Relaxed structures: SiGe

In SiGe, every Si atom was replaced by Ti or Ta. Each began in the structure of SiGe, and the atoms and the lattice relaxed within its symmetry.

TaGe (P63/mmc), unstable to distortion according to a learned potential, relaxed in r2SCAN (VASP):
{"group": "P6_3/mmc", "cell": {"a": 4.445, "c": 5.087}, "sites": [["Ge", "2c", "1/3", "2/3", 0.25], ["Ta", "2d", "1/3", "2/3", 0.75]]}

TaGe (P63/mmc), unstable to distortion according to a learned potential, relaxed in LDA (GPAW):
{"group": "P6_3/mmc", "cell": {"a": 4.389, "c": 5.026}, "sites": [["Ge", "2c", "1/3", "2/3", 0.25], ["Ta", "2d", "1/3", "2/3", 0.75]]}
